Relaxed structures: Ni2Zn2Ge

Superlattices of Ni2Zn2Ge and Cu2Zn2Ge were built with (11-20) interfaces. Each has n planes of Ni and then n of Cu, and n was varied. Indices refer to the conventional cell of the ordered crystal (P-3m1). Each stands free: its atoms and lattice relaxed, so the two kinds of layer share one in-plane lattice. The two pure crystals are given unstrained, in the same structure.

Ni2Zn2Ge (P-3m1), relaxed in PBEsol:
{"group": "P-3m1", "cell": {"a": 3.936, "c": 4.962}, "sites": [["Ge", "1a", 0, 0, 0], ["Ni", "2d", "1/3", "2/3", 0.1288], ["Zn", "2d", "1/3", "2/3", 0.625]]}

Ni2Zn2Ge (P-3m1), relaxed in HSE06:
{"group": "P-3m1", "cell": {"a": 3.955, "c": 5.032}, "sites": [["Ge", "1a", 0, 0, 0], ["Ni", "2d", "1/3", "2/3", 0.1272], ["Zn", "2d", "1/3", "2/3", 0.6283]]}

CuNiZn2Ge (P2/m), 1 + 1 superlattice, relaxed in PBEsol:
{"group": "P2/m", "cell": {"a": 5.022, "b": 3.98, "c": 6.872, "beta": 90.21}, "sites": [["Cu", "2m", 0.146, 0, 0.334], ["Ge", "1a", 0, 0, 0], ["Ge", "1f", 0, 0.5, 0.5], ["Ni", "2n", 0.1202, 0.5, 0.8319], ["Zn", "2m", 0.3666, 0, 0.6728], ["Zn", "2n", 0.3829, 0.5, 0.1637]]}

CuNiZn2Ge (P2/m), 1 + 1 superlattice, relaxed in HSE06:
{"group": "P2/m", "cell": {"a": 5.113, "b": 4.005, "c": 6.93, "beta": 90.29}, "sites": [["Cu", "2m", 0.1463, 0, 0.334], ["Ge", "1a", 0, 0, 0], ["Ge", "1f", 0, 0.5, 0.5], ["Ni", "2n", 0.1177, 0.5, 0.8312], ["Zn", "2m", 0.3638, 0, 0.6742], ["Zn", "2n", 0.3803, 0.5, 0.1624]]}

CuNiZn2Ge (P2/c), 2 + 2 superlattice, relaxed in PBEsol:
{"group": "P2/c", "cell": {"a": 5.017, "b": 8.012, "c": 6.848, "beta": 90.02}, "sites": [["Cu", "4g", 0.1352, 0.376, 0.5899], ["Ge", "2e", 0, 0.1125, 0.75], ["Ge", "2e", 0, 0.3657, 0.25], ["Ni", "4g", 0.1289, 0.1281, 0.0767], ["Zn", "4g", 0.3747, 0.1202, 0.4135], ["Zn", "4g", 0.3771, 0.3708, 0.9236]]}

CuNiZn2Ge (P2/c), 2 + 2 superlattice, relaxed in HSE06:
{"group": "P2/c", "cell": {"a": 5.123, "b": 8.074, "c": 6.889, "beta": 90.07}, "sites": [["Cu", "4g", 0.1345, 0.3763, 0.5911], ["Ge", "2e", 0, 0.1084, 0.75], ["Ge", "2e", 0, 0.3628, 0.25], ["Ni", "4g", 0.1272, 0.129, 0.0747], ["Zn", "4g", 0.3714, 0.1187, 0.4124], ["Zn", "4g", 0.3766, 0.3693, 0.9255]]}

Cu2Zn2Ge (P-3m1), relaxed in PBEsol:
{"group": "P-3m1", "cell": {"a": 4.05, "c": 5.018}, "sites": [["Cu", "2d", "1/3", "2/3", 0.14], ["Ge", "1a", 0, 0, 0], ["Zn", "2d", "1/3", "2/3", 0.6267]]}

Cu2Zn2Ge (P-3m1), relaxed in HSE06:
{"group": "P-3m1", "cell": {"a": 4.102, "c": 5.115}, "sites": [["Cu", "2d", "1/3", "2/3", 0.1401], ["Ge", "1a", 0, 0, 0], ["Zn", "2d", "1/3", "2/3", 0.6285]]}
